Relaxed structures: ErMnCo4

In ErMnCo4, every Co atom was replaced by Fe, Ni or Ir. Each began in the structure of ErMnCo4, and the atoms and the lattice relaxed within its symmetry.

ErMnNi4 (F-43m), spin-polarized, relaxed in PBEsol (our DFT code):
{"group": "F-43m", "cell": {"a": 6.792}, "sites": [["Er", "4a", 0, 0, 0], ["Mn", "4c", 0.25, 0.25, 0.25], ["Ni", "16e", 0.1242, 0.1242, 0.6242]]}

ErMnNi4 (F-43m), spin-polarized, relaxed in r2SCAN (VASP):
{"group": "F-43m", "cell": {"a": 6.852}, "sites": [["Er", "4a", 0, 0, 0], ["Mn", "4c", 0.25, 0.25, 0.25], ["Ni", "16e", 0.124, 0.124, 0.624]]}

ErMnIr4 (F-43m), spin-polarized, not the ground state, relaxed in r2SCAN (VASP):
{"group": "F-43m", "cell": {"a": 7.403}, "sites": [["Er", "4a", 0, 0, 0], ["Ir", "16e", 0.1247, 0.1247, 0.6247], ["Mn", "4c", 0.25, 0.25, 0.25]]}

ErMnIr4 (F-43m), held on the lattice of ErMnCo4, spin-polarized, relaxed in PBEsol (our DFT code):
{"group": "F-43m", "cell": {"a": 6.791}, "sites": [["Er", "4a", 0, 0, 0], ["Ir", "16e", 0.1248, 0.1248, 0.6248], ["Mn", "4c", 0.25, 0.25, 0.25]]}

ErMnIr4 (F-43m), held on the lattice of ErMnCo4, spin-polarized, relaxed in r2SCAN (VASP):
{"group": "F-43m", "cell": {"a": 6.884}, "sites": [["Er", "4a", 0, 0, 0], ["Ir", "16e", 0.1247, 0.1247, 0.6247], ["Mn", "4c", 0.25, 0.25, 0.25]]}
